Relaxed structures from a DFT study of interstitial Ta in As2Se3 (C2/m)

They can include metastable forms and reference structures, such as a clean host or a free molecule. Learned potentials proposed many of the starting structures, and made any amorphous part.

A periodic cell (As40Se60Ta, charge +1), relaxed in r2SCAN+rVV10:
101
Lattice="-13.6814 0 -0.0324 -6.0329 9.333 -9.487 -6.0329 -9.333 -9.487" pbc="T T T"
Se -13.91 -0.013 -18.641
As -16.247 0.001 -17.671
Se -11.942 -1.91 -16.254
Se -18.711 0.001 -16.27
Se -11.89 1.844 -16.247
Se -22.388 -0.139 -15.929
Se -15.497 -1.87 -15.758
Se -15.447 1.865 -15.837
As -10.914 -3.76 -14.9
As -10.912 -0.055 -14.904
As -17.685 1.89 -14.949
As -10.946 3.707 -14.86
As -17.719 -1.814 -14.841
As -21.265 2.032 -14.22
As -14.151 -3.782 -13.662
As -14.136 -0.028 -13.661
As -20.858 -2.053 -13.613
As -14.111 3.72 -13.611
Se -19.794 3.642 -13.045
Se -16.347 -3.734 -12.661
Se -9.452 1.804 -12.687
Se -9.451 -5.499 -12.579
Se -16.31 0.008 -12.632
Se -16.324 3.67 -12.647
Se -9.486 5.539 -12.624
Se -9.308 -1.693 -12.479
Se -13.143 -5.64 -12.255
Se -13.119 -1.916 -12.295
Se -19.904 -0.219 -12.316
Se -13.078 1.848 -12.265
Se -13.136 5.601 -12.261
Se -19.866 -3.816 -12.197
As -15.53 -5.657 -10.87
As -15.457 -1.883 -10.877
Ta -8.259 0.343 -10.884
As -20.173 2.564 -10.91
As -15.608 5.531 -10.863
As -8.694 -3.736 -10.81
As -15.389 1.809 -10.772
As -8.808 7.44 -10.822
As -8.688 -7.463 -10.699
As -8.548 3.742 -10.445
Se -10.828 0.082 -10.028
Se -17.953 5.457 -9.919
Se -11.052 -7.457 -9.785
Se -17.898 -5.578 -9.839
Se -10.997 -3.701 -9.838
Se -17.828 -1.882 -9.786
Se -11.118 7.462 -9.834
Se -17.745 1.634 -9.715
Se -11.42 3.768 -9.621
Se -14.722 -7.522 -9.209
Se -14.649 -3.766 -9.248
Se -7.771 -1.644 -9.211
Se -14.497 -0.047 -9.208
Se -14.775 7.432 -9.185
Se -7.8 -5.593 -9.146
Se -14.706 3.734 -9.128
Se -7.914 5.648 -9.031
Se -8.134 1.875 -8.791
As -17.013 -3.725 -8.379
As -17.066 -7.579 -8.281
As -10.082 -1.719 -8.279
As -17.113 7.373 -8.265
As -10.15 -5.561 -8.202
As -10.651 1.936 -8.21
As -17.031 3.707 -8.207
As -16.808 -0.003 -8.124
As -10.367 5.567 -8.139
Se -12.615 -5.598 -6.902
Se -12.666 -1.881 -6.812
Se -5.784 -3.746 -6.687
Se -5.698 -0.053 -6.723
Se -5.878 3.698 -6.714
Se -12.746 5.647 -6.677
Se -12.851 1.846 -6.602
Se -9.414 -3.682 -6.372
Se -16.335 5.584 -6.405
Se -16.268 -5.631 -6.268
Se -9.526 0.024 -6.261
Se -16.254 1.909 -6.264
Se -9.598 3.703 -6.309
Se -16.171 -1.892 -6.141
As -11.654 -3.725 -5.483
As -4.831 1.839 -5.361
As -11.739 -0.062 -5.338
As -11.78 3.764 -5.305
As -4.738 -1.903 -5.231
As -15.077 -3.483 -4.366
As -8.138 -1.889 -4.164
As -14.94 0.043 -4.095
As -8.12 1.823 -4.147
As -14.845 3.694 -4.04
Se -10.357 -1.921 -3.174
Se -10.345 1.853 -3.189
Se -3.499 0.026 -3.108
Se -13.956 -1.843 -2.823
Se -7.129 -0.028 -2.772
Se -13.901 1.855 -2.676
As -9.555 -0.071 -1.353
Se -11.921 -0.009 -0.4

A periodic cell (As40Se60Ta, charge +1), relaxed in r2SCAN+rVV10:
101
Lattice="-13.6814 0 -0.0324 -6.0329 9.333 -9.487 -6.0329 -9.333 -9.487" pbc="T T T"
Se -13.916 -0.01 -18.648
As -16.245 0.008 -17.662
Se -11.95 -1.898 -16.255
Se -18.701 0.008 -16.24
Se -11.88 1.85 -16.243
Se -22.381 -0.14 -15.926
Se -15.43 1.871 -15.838
Se -15.479 -1.861 -15.743
As -10.938 -3.761 -14.896
As -10.912 -0.052 -14.899
As -17.669 1.893 -14.925
As -10.934 3.714 -14.859
As -17.705 -1.811 -14.81
As -21.249 2.037 -14.227
As -14.162 -3.771 -13.69
As -14.124 -0.019 -13.679
As -20.826 -2.054 -13.613
As -14.09 3.722 -13.621
Se -19.787 3.634 -13.037
Se -16.357 -3.728 -12.668
Se -9.451 1.8 -12.704
Se -16.311 3.667 -12.653
Se -9.476 -5.504 -12.589
Se -16.299 0.018 -12.636
Se -9.497 5.537 -12.619
Se -9.303 -1.702 -12.501
Se -13.156 -5.638 -12.278
Se -13.113 -1.914 -12.316
Se -19.902 -0.212 -12.315
Se -13.046 1.857 -12.29
Se -13.127 5.606 -12.275
Se -19.87 -3.833 -12.197
As -15.525 -5.655 -10.877
As -15.449 -1.879 -10.88
Ta -8.271 0.331 -10.894
As -20.201 2.551 -10.896
As -15.607 5.532 -10.859
As -8.705 -3.732 -10.825
As -15.375 1.819 -10.768
As -8.814 7.449 -10.813
As -8.704 -7.459 -10.716
As -8.59 3.748 -10.47
Se -10.838 0.084 -10.024
Se -17.952 5.46 -9.929
Se -11.061 -7.453 -9.781
Se -17.9 -5.581 -9.843
Se -11.004 -3.696 -9.844
Se -17.82 -1.874 -9.795
Se -11.126 7.463 -9.82
Se -17.724 1.639 -9.738
Se -11.44 3.774 -9.598
Se -14.645 -3.775 -9.255
Se -14.718 -7.525 -9.22
Se -7.804 -5.601 -9.164
Se -7.777 -1.653 -9.225
Se -14.494 -0.053 -9.193
Se -14.777 7.434 -9.177
Se -14.723 3.74 -9.103
Se -7.935 5.631 -9.043
Se -8.144 1.871 -8.802
As -17.014 -3.732 -8.389
As -17.061 -7.579 -8.279
As -10.087 -1.732 -8.273
As -17.113 7.373 -8.256
As -10.146 -5.566 -8.204
As -10.653 1.926 -8.197
As -17.05 3.71 -8.206
As -16.801 -0.009 -8.132
As -10.396 5.562 -8.133
Se -12.601 -5.598 -6.878
Se -12.65 -1.891 -6.784
Se -5.772 -3.744 -6.695
Se -5.706 -0.053 -6.714
Se -5.9 3.69 -6.693
Se -12.837 1.841 -6.562
Se -12.741 5.657 -6.63
Se -9.385 -3.683 -6.383
Se -16.353 5.587 -6.396
Se -16.254 -5.619 -6.272
Se -9.507 0.015 -6.253
Se -16.256 1.91 -6.256
Se -9.582 3.704 -6.295
Se -16.166 -1.898 -6.147
As -11.621 -3.736 -5.463
As -11.716 -0.069 -5.309
As -4.834 1.835 -5.343
As -11.752 3.756 -5.262
As -4.739 -1.902 -5.235
As -15.081 -3.486 -4.353
As -8.138 -1.886 -4.178
As -8.133 1.823 -4.173
As -14.962 0.038 -4.119
As -14.865 3.696 -4.066
Se -10.361 -1.934 -3.182
Se -10.358 1.847 -3.196
Se -3.52 0.019 -3.121
Se -13.967 -1.837 -2.819
Se -7.133 -0.023 -2.788
Se -13.922 1.856 -2.704
As -9.553 -0.07 -1.354
Se -11.919 0 -0.397

A periodic cell (As20Se30Ta, charge +1), relaxed in r2SCAN+rVV10:
51
Lattice="-0.8078 0 9.4708 6.8407 -9.333 0.0162 6.8407 9.333 0.0162" pbc="T T T"
Se 5.064 -5.718 0.212
Se 5.223 -1.85 0.315
Se 11.872 -0.005 0.274
Se 5.028 5.638 0.352
Se 5.076 1.99 0.463
As 2.83 -1.82 1.201
As 9.511 3.845 1.222
As 9.496 -3.883 1.316
As 9.171 -0.246 1.419
As 2.749 1.835 1.355
Se 7.007 -7.541 2.577
Se 6.989 -3.971 2.603
Se 6.927 -0.434 2.595
Se 7.164 7.446 2.662
Se 7.219 3.977 3.055
Se 10.117 -1.931 3.161
Se 3.395 0.087 3.215
Se 3.344 3.727 3.156
Se 3.683 -3.641 3.399
Se 10.32 1.918 3.489
As 7.868 -5.743 4.005
As 7.834 -2.079 4.031
As 1.109 0.024 3.979
As 7.984 1.987 4.177
As 8.195 5.861 4.267
As 4.667 -5.803 4.962
As 4.891 -2.133 5.213
As 11.673 -0.066 5.299
As 4.895 1.912 5.432
As 5.023 5.624 5.443
Se 9.604 -3.788 6.236
Se 9.268 -0.19 6.18
Se 9.41 3.986 6.281
Se 2.818 -1.749 6.366
Se 2.674 1.852 6.382
Se 5.588 -7.552 6.631
Se 5.86 -3.717 6.675
Se 6.059 0.327 6.841
Se 5.89 3.703 6.843
Se 5.824 7.512 6.815
Ta 8.217 1.901 6.937
As 3.594 -3.633 8.042
As 10.222 -1.954 8.245
As 3.327 3.68 8.167
As 3.646 0.081 8.283
As 10.439 1.784 8.306
Se 7.863 -5.644 9.1
Se 1.216 -0.068 9.107
Se 7.979 5.631 9.147
Se 7.806 -1.872 9.166
Se 7.47 2.128 9.429

A periodic cell (As20Se30Ta, net moment 1 μB), relaxed in r2SCAN+rVV10:
51
Lattice="-0.8078 0 9.4708 6.8407 -9.333 0.0162 6.8407 9.333 0.0162" pbc="T T T"
Se 5.065 -5.607 0.186
Se 5.064 -1.858 0.185
Se 11.904 -0.028 0.182
Se 5.064 1.897 0.163
Se 5.096 5.6 0.15
As 9.669 -3.731 1.131
As 2.723 -1.904 1.362
As 9.595 -0.043 1.37
As 2.757 1.912 1.352
As 9.567 3.772 1.378
Se 7.204 -7.441 2.797
Se 6.988 -3.733 2.758
Se 7.204 -0.027 2.799
Se 7.288 3.672 2.767
Se 7.288 7.523 2.765
Se 3.567 -3.734 3.158
Se 10.776 -1.77 3.168
Se 3.939 3.638 3.155
Se 3.639 -0.001 3.263
Se 10.48 1.864 3.277
Ta 9.592 -3.734 4.101
As 1.401 0.016 4.172
As 8.245 1.851 4.19
As 8.18 5.598 4.17
As 7.468 -5.547 4.35
As 7.468 -1.919 4.351
As 5.25 5.599 5.06
As 11.48 0.014 5.284
As 4.641 1.849 5.267
As 4.717 -5.634 5.394
As 4.716 -1.836 5.395
Se 2.44 1.919 6.245
Se 2.406 -1.85 6.326
Se 9.281 -0.054 6.264
Se 9.248 3.715 6.34
Se 8.949 -3.733 6.461
Se 5.69 -7.456 6.729
Se 5.687 -0.011 6.731
Se 5.617 3.764 6.69
Se 5.615 7.434 6.692
Se 5.581 -3.734 6.841
As 10.217 -1.845 8.034
As 3.377 3.709 8.018
As 3.297 -3.733 8.078
As 3.301 -0.02 8.187
As 10.145 1.882 8.205
Se 1.003 0.044 9.296
Se 7.847 1.821 9.31
Se 7.827 -5.586 9.356
Se 7.825 -1.884 9.355
Se 7.766 5.598 9.381

A periodic cell (As20Se30Ta, charge -1), relaxed in r2SCAN+rVV10:
51
Lattice="-0.8078 0 9.4708 6.8407 -9.333 0.0162 6.8407 9.333 0.0162" pbc="T T T"
Se 5.173 -5.598 0.217
Se 5.155 -1.91 0.169
Se 11.997 0.05 0.188
Se 5.073 1.866 0.182
Se 5.073 5.602 0.185
As 9.736 3.731 1.203
As 9.586 -3.738 1.339
As 2.742 1.872 1.324
As 2.765 -1.942 1.392
As 9.604 0.076 1.416
Se 6.872 3.735 2.504
Se 7.284 -7.564 2.809
Se 7.283 -3.635 2.811
Se 7.267 0.014 2.76
Se 7.268 7.453 2.757
Se 3.788 -3.723 3.207
Se 10.63 1.857 3.22
Se 10.525 -1.866 3.285
Se 3.682 0.001 3.267
Se 3.555 3.734 3.265
As 8.138 -5.598 4.141
As 1.486 0.031 4.239
As 7.249 2.003 4.19
As 7.25 5.466 4.192
As 8.329 -1.902 4.259
Ta 9.319 3.733 4.304
As 5.074 -5.597 4.941
As 4.741 -1.888 5.312
As 11.588 0.023 5.329
As 4.644 1.834 5.295
As 4.646 5.633 5.295
Se 2.529 -1.924 6.277
Se 9.375 0.055 6.294
Se 9.17 -3.676 6.392
Se 2.33 1.814 6.377
Se 5.676 -7.386 6.65
Se 5.673 -3.812 6.646
Se 8.848 3.732 6.639
Se 5.715 0.037 6.682
Se 5.715 7.432 6.682
Se 5.524 3.733 6.753
As 3.463 -3.682 8.111
As 10.162 -1.85 8.127
As 3.324 -0.009 8.105
As 10.308 1.818 8.129
As 3.32 3.734 8.112
Se 7.884 -1.834 9.313
Se 1.045 -0.034 9.298
Se 7.901 1.833 9.331
Se 7.9 5.63 9.328
Se 7.769 -5.599 9.395

A periodic cell (As20Se30Ta, charge +3), relaxed in HSE06:
51
Lattice="-0.8078 0 9.4708 6.8407 -9.333 0.0162 6.8407 9.333 0.0162" pbc="T T T"
Se 4.953 5.58 0.173
Se 4.896 -5.675 0.341
Se 5.088 -1.868 0.266
Se 11.904 -0.048 0.281
Se 5.061 1.799 0.44
As 9.491 -3.746 1.142
As 2.785 -1.872 1.204
As 2.425 1.792 1.242
As 9.476 3.805 1.354
As 9.628 -0.105 1.53
Se 7.143 -7.532 2.613
Se 7.149 -0.087 2.669
Se 7.063 7.374 2.683
Se 7.085 -3.818 2.793
Se 6.95 3.718 2.78
Se 3.386 -3.83 3.038
Se 3.384 -0.109 3.199
Se 10.341 -1.862 3.285
Se 10.183 1.9 3.26
Se 3.423 3.72 3.372
As 1.187 -0.156 4.025
As 8.058 -1.896 4.08
As 7.96 1.832 4.077
As 8.012 5.56 4.056
As 7.964 -5.642 4.152
As 4.495 2.21 4.972
As 4.443 5.868 5.194
As 4.808 -2.277 5.328
As 11.568 0.035 5.441
As 4.813 -5.731 5.505
Se 9.348 -0.014 6.319
Se 9.132 -3.706 6.359
Se 2.686 -1.832 6.418
Se 2.61 1.708 6.365
Se 9.387 3.727 6.355
Se 5.742 -0.408 6.504
Se 5.477 3.994 6.454
Se 5.627 7.476 6.689
Se 5.766 -3.942 6.835
Se 5.673 -7.546 6.926
As 3.166 3.96 7.943
As 3.247 -3.869 8.089
Ta 3.851 0.049 8.08
As 10.172 -1.75 8.19
As 10.178 1.788 8.231
As 5.8 1.993 8.159
Se 1.281 0.025 9.031
Se 7.843 5.574 9.13
Se 7.724 -5.596 9.193
Se 7.845 -1.889 9.306
Se 7.836 1.515 9.395

A periodic cell (As20Se30Ta, charge +2, net moment 1 μB), relaxed in HSE06:
51
Lattice="-0.8078 0 9.4708 6.8407 -9.333 0.0162 6.8407 9.333 0.0162" pbc="T T T"
Se 5.061 -5.597 0.33
Se 5.011 -1.868 0.286
Se 11.918 0.068 0.299
Se 5.034 5.544 0.318
Se 5.009 1.866 0.36
As 9.581 -3.681 0.939
As 2.69 1.742 1.338
As 9.609 3.741 1.341
As 2.73 -1.924 1.388
As 9.618 0.092 1.395
Se 6.812 -3.392 2.55
Se 7.098 0.163 2.68
Se 7.155 7.388 2.712
Se 7.087 -7.564 2.809
Se 7.124 3.751 2.762
Se 10.688 -1.737 3.164
Se 3.465 0.025 3.204
Se 3.482 -3.709 3.276
Se 10.311 1.81 3.307
Se 3.474 3.593 3.38
Ta 9.103 -3.466 3.544
As 1.213 -0.107 4.059
As 8.038 1.906 4.099
As 8.082 5.566 4.128
As 7.18 -1.758 4.222
As 8.152 -6.053 4.39
As 4.801 -5.565 5.413
As 4.65 -1.858 5.411
As 11.682 0.056 5.44
As 4.786 1.837 5.541
As 5.073 5.573 5.534
Se 9.581 -3.658 6.119
Se 9.426 3.747 6.318
Se 9.466 -0.007 6.392
Se 2.548 1.803 6.404
Se 2.407 -1.873 6.506
Se 5.726 -3.657 6.711
Se 5.796 -7.402 6.781
Se 5.673 -0.067 6.841
Se 5.825 7.531 6.83
Se 5.802 3.669 6.95
As 10.269 -1.644 8.105
As 3.331 -3.712 8.163
As 3.26 -0.14 8.178
As 10.258 1.947 8.218
As 3.447 3.61 8.278
Se 7.927 -1.816 9.132
Se 7.879 -5.561 9.221
Se 0.977 -0.023 9.29
Se 7.934 1.894 9.274
Se 7.901 5.555 9.309

A periodic cell (As20Se30Ta, charge +1), relaxed in HSE06:
51
Lattice="-0.8078 0 9.4708 6.8407 -9.333 0.0162 6.8407 9.333 0.0162" pbc="T T T"
Se 5.099 -1.837 0.207
Se 5.063 -5.625 0.32
Se 5.075 1.82 0.264
Se 5.044 5.562 0.275
Se 11.956 -0.013 0.361
As 9.609 3.745 0.885
As 2.789 1.85 1.249
As 9.612 -0.123 1.298
As 9.608 -3.763 1.362
As 2.818 -1.845 1.387
Se 7.087 -0.038 2.495
Se 6.727 4.084 2.493
Se 7.138 -3.812 2.65
Se 7.143 7.61 2.644
Se 7.154 -7.439 2.746
Se 3.77 -3.687 3.139
Se 10.261 -1.828 3.176
Se 3.501 -0.083 3.236
Se 3.509 3.779 3.259
Se 10.364 1.672 3.407
Ta 8.991 3.859 3.46
As 7.949 -1.845 3.898
As 1.233 0.037 4.044
As 8.107 -5.598 4.095
As 8.113 1.367 4.213
As 7.188 5.687 4.177
As 4.813 1.874 5.349
As 4.831 -1.851 5.363
As 4.716 5.61 5.365
As 5.084 -5.657 5.456
As 11.796 -0.038 5.588
Se 9.592 3.741 6.056
Se 2.599 1.883 6.227
Se 2.616 -1.926 6.305
Se 9.292 -3.707 6.504
Se 9.585 -0.054 6.455
Se 5.765 3.786 6.62
Se 5.778 0.026 6.734
Se 5.824 -3.698 6.765
Se 5.925 -7.474 6.902
Se 5.797 7.31 6.856
As 3.428 -3.568 8.022
As 3.331 3.796 8.095
As 10.215 -1.97 8.152
As 3.433 0.042 8.165
As 10.37 1.695 8.239
Se 7.972 1.862 9.099
Se 7.938 5.604 9.101
Se 7.935 -5.642 9.248
Se 7.9 -1.863 9.232
Se 1.1 0.018 9.247

A periodic cell (As20Se30Ta, net moment 1 μB), relaxed in HSE06:
51
Lattice="-0.8078 0 9.4708 6.8407 -9.333 0.0162 6.8407 9.333 0.0162" pbc="T T T"
Se 5.086 -1.831 0.162
Se 5.083 1.817 0.278
Se 5.064 5.554 0.268
Se 4.984 -5.629 0.398
Se 11.915 -0.018 0.409
As 9.536 3.735 0.916
As 2.787 1.844 1.178
As 2.809 -1.676 1.317
As 9.582 -0.144 1.319
As 9.658 -3.805 1.395
Se 7.065 -0.091 2.524
Se 6.671 4.232 2.572
Se 7.185 -3.805 2.655
Se 7.103 7.689 2.728
Se 7.147 -7.393 2.784
Se 3.899 -3.75 3.182
Se 10.276 -1.828 3.154
Se 3.504 -0.061 3.179
Se 3.536 3.799 3.256
Se 10.323 1.647 3.481
Ta 8.921 3.833 3.47
As 7.962 -1.861 3.921
As 8.154 -5.576 4.124
As 1.254 0.113 4.069
As 8.015 1.428 4.197
As 7.272 5.806 4.254
As 4.63 -2.304 5.012
As 4.991 -5.81 5.419
As 4.999 1.903 5.416
As 4.91 5.687 5.368
As 11.759 -0.05 5.612
Se 2.729 1.925 6.142
Se 9.524 3.676 6.094
Se 2.582 -1.985 6.252
Se 9.321 -3.68 6.5
Se 9.531 -0.052 6.497
Se 5.798 -3.833 6.576
Se 5.844 3.865 6.666
Se 5.912 -7.554 6.912
Se 5.832 0.17 6.884
Se 5.827 7.382 6.932
As 3.349 -3.621 7.958
As 3.319 3.862 8.025
As 3.694 0.077 8.098
As 10.175 -1.969 8.171
As 10.314 1.684 8.298
Se 7.923 5.57 9.031
Se 7.93 1.851 9.095
Se 7.938 -5.628 9.197
Se 7.887 -1.876 9.243
Se 1.034 0.018 9.297

A periodic cell (As20Se30Ta, charge -1), relaxed in HSE06:
51
Lattice="-0.8078 0 9.4708 6.8407 -9.333 0.0162 6.8407 9.333 0.0162" pbc="T T T"
Se 5.056 -1.872 0.15
Se 11.991 -0.07 0.121
Se 5.152 1.941 0.107
Se 5.194 5.6 0.134
Se 5.056 -5.596 0.154
As 9.796 -3.731 1.167
As 2.742 -1.873 1.309
As 9.584 3.741 1.323
As 9.627 -0.124 1.431
As 2.796 1.988 1.406
Se 7.023 -3.735 2.628
Se 7.33 -7.431 2.762
Se 7.329 -0.038 2.762
Se 7.318 3.647 2.812
Se 7.317 7.553 2.807
Se 10.63 -1.884 3.208
Se 3.794 3.75 3.195
Se 3.558 -3.735 3.264
Se 3.666 0 3.292
Se 10.506 1.866 3.306
As 8.18 5.601 4.141
As 1.476 -0.017 4.208
As 8.322 1.889 4.232
As 7.284 -5.516 4.28
Ta 9.277 -3.734 4.34
As 7.285 -1.952 4.279
As 5.024 5.597 4.92
As 4.595 -5.653 5.319
As 4.594 -1.818 5.318
As 11.528 -0.02 5.307
As 4.687 1.886 5.289
Se 9.353 -0.055 6.298
Se 2.511 1.92 6.279
Se 2.345 -1.812 6.37
Se 9.184 3.678 6.379
Se 8.779 -3.733 6.645
Se 5.624 3.798 6.62
Se 5.624 7.402 6.621
Se 5.665 -7.446 6.671
Se 5.661 -0.022 6.672
Se 5.488 -3.735 6.769
As 3.342 -3.735 8.099
As 10.329 -1.822 8.085
As 3.31 0.013 8.116
As 10.15 1.847 8.136
As 3.483 3.686 8.066
Se 1.065 0.028 9.339
Se 7.925 -5.626 9.354
Se 7.924 -1.845 9.356
Se 7.906 1.837 9.353
Se 7.77 5.6 9.439

A periodic cell (As20Se30Ta, charge +3), relaxed in DD-RSH-CAM:
51
Lattice="-0.8078 0 9.4708 6.8407 -9.333 0.0162 6.8407 9.333 0.0162" pbc="T T T"
Se 4.941 5.569 0.179
Se 4.927 -5.676 0.34
Se 5.098 -1.855 0.264
Se 11.925 -0.059 0.286
Se 5.033 1.798 0.459
As 9.47 -3.733 1.148
As 2.771 -1.882 1.209
As 2.416 1.788 1.265
As 9.49 3.791 1.364
As 9.648 -0.093 1.52
Se 7.12 -7.528 2.63
Se 7.158 -0.074 2.657
Se 7.067 7.375 2.669
Se 7.067 -3.808 2.796
Se 6.974 3.702 2.761
Se 3.396 -3.82 3.067
Se 3.377 -0.094 3.199
Se 10.34 -1.866 3.288
Se 10.212 1.899 3.275
Se 3.415 3.717 3.36
As 1.169 -0.147 4.039
As 8.049 -1.883 4.084
As 7.971 1.828 4.085
As 8.014 5.557 4.056
As 7.958 -5.631 4.166
As 4.478 2.17 4.952
As 4.438 5.846 5.182
As 4.825 -2.257 5.308
As 11.572 0.021 5.428
As 4.821 -5.719 5.488
Se 9.124 -3.706 6.347
Se 9.354 -0.017 6.322
Se 2.574 1.715 6.35
Se 2.69 -1.837 6.405
Se 9.397 3.722 6.366
Se 5.474 3.952 6.442
Se 5.727 -0.369 6.508
Se 5.631 7.456 6.682
Se 5.774 -3.927 6.839
Se 5.685 -7.545 6.912
As 3.144 3.941 7.942
As 3.274 -3.868 8.095
Ta 3.825 0.055 8.082
As 10.19 -1.77 8.191
As 10.204 1.791 8.22
As 5.786 2.006 8.182
Se 1.268 0.014 9.037
Se 7.852 5.566 9.139
Se 7.708 -5.594 9.186
Se 7.847 -1.868 9.293
Se 7.844 1.544 9.399

A periodic cell (As20Se30Ta, charge +2, net moment 1 μB), relaxed in DD-RSH-CAM:
51
Lattice="-0.8078 0 9.4708 6.8407 -9.333 0.0162 6.8407 9.333 0.0162" pbc="T T T"
Se 5.068 -5.592 0.326
Se 5.015 -1.863 0.282
Se 11.925 0.07 0.303
Se 5.04 5.553 0.316
Se 5.013 1.861 0.358
As 9.582 -3.677 0.944
As 2.68 1.752 1.342
As 9.607 3.74 1.346
As 2.722 -1.92 1.39
As 9.614 0.082 1.392
Se 6.811 -3.406 2.55
Se 7.091 0.162 2.678
Se 7.155 7.389 2.716
Se 7.088 -7.554 2.802
Se 7.13 3.752 2.765
Se 10.688 -1.735 3.171
Se 3.467 0.023 3.216
Se 3.493 -3.711 3.281
Se 10.317 1.814 3.312
Se 3.482 3.584 3.38
Ta 9.104 -3.478 3.55
As 1.209 -0.106 4.071
As 8.038 1.904 4.111
As 8.088 5.565 4.146
As 7.176 -1.76 4.22
As 8.147 -6.047 4.397
As 4.798 -5.563 5.401
As 4.645 -1.86 5.392
As 11.68 0.057 5.424
As 4.784 1.833 5.527
As 5.089 5.571 5.535
Se 9.587 -3.658 6.127
Se 9.418 3.746 6.312
Se 9.465 -0.004 6.387
Se 2.537 1.806 6.4
Se 2.395 -1.871 6.494
Se 5.72 -3.655 6.71
Se 5.793 -7.398 6.78
Se 5.667 -0.068 6.838
Se 5.827 7.533 6.836
Se 5.809 3.659 6.949
As 10.281 -1.654 8.103
As 3.334 -3.711 8.16
As 3.262 -0.131 8.177
As 10.261 1.94 8.213
As 3.457 3.613 8.272
Se 7.923 -1.811 9.132
Se 7.88 -5.564 9.223
Se 0.968 -0.023 9.293
Se 7.928 1.891 9.276
Se 7.893 5.557 9.313

A periodic cell (As20Se30Ta, charge +1), relaxed in DD-RSH-CAM:
51
Lattice="-0.8078 0 9.4708 6.8407 -9.333 0.0162 6.8407 9.333 0.0162" pbc="T T T"
Se 5.105 -1.834 0.21
Se 5.071 -5.618 0.317
Se 5.081 1.826 0.26
Se 5.049 5.567 0.272
Se 11.96 -0.018 0.359
As 9.611 3.752 0.89
As 9.603 -0.116 1.298
As 2.787 1.851 1.257
As 9.6 -3.76 1.365
As 2.812 -1.848 1.377
Se 7.081 -0.033 2.49
Se 6.73 4.07 2.492
Se 7.134 7.61 2.641
Se 7.16 -7.437 2.749
Se 7.138 -3.817 2.652
Se 3.771 -3.681 3.144
Se 10.259 -1.829 3.187
Se 3.506 -0.079 3.24
Se 3.522 3.775 3.264
Se 10.36 1.66 3.407
Ta 8.998 3.854 3.467
As 7.94 -1.843 3.907
As 8.116 -5.6 4.114
As 1.231 0.035 4.054
As 8.103 1.361 4.223
As 7.188 5.687 4.177
As 4.83 -1.847 5.348
As 4.81 1.877 5.335
As 4.708 5.606 5.347
As 5.103 -5.658 5.457
As 11.799 -0.04 5.581
Se 9.6 3.739 6.061
Se 2.591 1.881 6.222
Se 2.614 -1.922 6.301
Se 9.581 -0.05 6.447
Se 9.28 -3.707 6.493
Se 5.756 3.788 6.619
Se 5.774 0.031 6.733
Se 5.828 -3.695 6.771
Se 5.932 -7.478 6.908
Se 5.794 7.304 6.853
As 3.44 -3.575 8.018
As 3.335 3.794 8.093
As 10.219 -1.967 8.15
As 3.437 0.037 8.159
As 10.38 1.702 8.236
Se 7.973 1.861 9.104
Se 7.933 5.61 9.098
Se 7.892 -1.866 9.233
Se 1.093 0.016 9.248
Se 7.928 -5.64 9.254

A periodic cell (As20Se30Ta, net moment 1 μB), relaxed in DD-RSH-CAM:
51
Lattice="-0.8078 0 9.4708 6.8407 -9.333 0.0162 6.8407 9.333 0.0162" pbc="T T T"
Se 5.109 -1.842 0.157
Se 5.087 1.824 0.257
Se 5.065 5.571 0.261
Se 4.999 -5.617 0.383
Se 11.933 -0.015 0.383
As 9.546 3.736 0.921
As 2.789 1.838 1.197
As 2.807 -1.729 1.311
As 9.583 -0.124 1.311
As 9.644 -3.785 1.391
Se 7.077 -0.068 2.512
Se 6.69 4.21 2.551
Se 7.194 -3.803 2.675
Se 7.111 7.667 2.717
Se 7.174 -7.393 2.78
Se 3.895 -3.72 3.178
Se 10.28 -1.825 3.178
Se 3.515 -0.063 3.207
Se 3.563 3.783 3.276
Se 10.333 1.647 3.48
Ta 8.941 3.839 3.463
As 7.964 -1.841 3.938
As 8.171 -5.58 4.143
As 1.252 0.093 4.075
As 8.017 1.43 4.209
As 7.257 5.772 4.255
As 4.6 -2.212 4.997
As 5.022 -5.779 5.418
As 4.978 1.871 5.409
As 4.818 5.654 5.351
As 11.762 -0.037 5.594
Se 9.542 3.689 6.09
Se 2.703 1.91 6.168
Se 2.562 -1.968 6.259
Se 9.291 -3.686 6.498
Se 9.533 -0.044 6.485
Se 5.776 -3.782 6.597
Se 5.806 3.852 6.662
Se 5.911 -7.543 6.927
Se 5.813 0.126 6.86
Se 5.792 7.363 6.912
As 3.396 -3.626 7.954
As 3.336 3.831 8.044
As 3.654 0.057 8.082
As 10.198 -1.961 8.166
As 10.333 1.693 8.268
Se 7.93 1.843 9.095
Se 7.926 5.585 9.055
Se 7.935 -5.634 9.228
Se 7.883 -1.879 9.26
Se 1.048 0.006 9.299

A periodic cell (As20Se30Ta, charge -1), relaxed in DD-RSH-CAM:
51
Lattice="-0.8078 0 9.4708 6.8407 -9.333 0.0162 6.8407 9.333 0.0162" pbc="T T T"
Se 5.061 -1.873 0.149
Se 11.992 -0.069 0.132
Se 5.149 1.938 0.114
Se 5.06 -5.592 0.151
Se 5.176 5.601 0.165
As 9.763 -3.732 1.189
As 2.749 -1.87 1.329
As 9.591 3.737 1.346
As 9.623 -0.094 1.424
As 2.788 1.961 1.403
Se 6.956 -3.735 2.578
Se 7.312 -7.443 2.759
Se 7.314 -0.026 2.759
Se 7.311 3.649 2.817
Se 7.314 7.549 2.814
Se 10.634 -1.873 3.219
Se 3.797 3.739 3.207
Se 3.565 -3.734 3.271
Se 3.686 0.007 3.286
Se 10.528 1.857 3.301
As 7.272 -5.498 4.239
As 7.272 -1.969 4.238
As 1.495 -0.028 4.228
As 8.34 1.9 4.248
As 8.168 5.599 4.157
Ta 9.301 -3.733 4.329
As 5.039 5.597 4.939
As 4.62 -5.642 5.291
As 4.617 -1.828 5.292
As 11.54 -0.029 5.308
As 4.697 1.893 5.29
Se 9.356 -0.056 6.296
Se 2.513 1.922 6.279
Se 2.336 -1.806 6.358
Se 9.178 3.671 6.372
Se 8.795 -3.732 6.644
Se 5.626 3.806 6.634
Se 5.627 7.392 6.635
Se 5.67 -7.437 6.67
Se 5.666 -0.03 6.672
Se 5.498 -3.735 6.752
As 3.331 -3.733 8.101
As 10.307 -1.833 8.098
As 3.319 0.015 8.105
As 10.16 1.844 8.126
As 3.46 3.699 8.079
Se 1.063 0.031 9.342
Se 7.916 -5.628 9.353
Se 7.917 -1.843 9.355
Se 7.904 1.835 9.353
Se 7.779 5.598 9.445
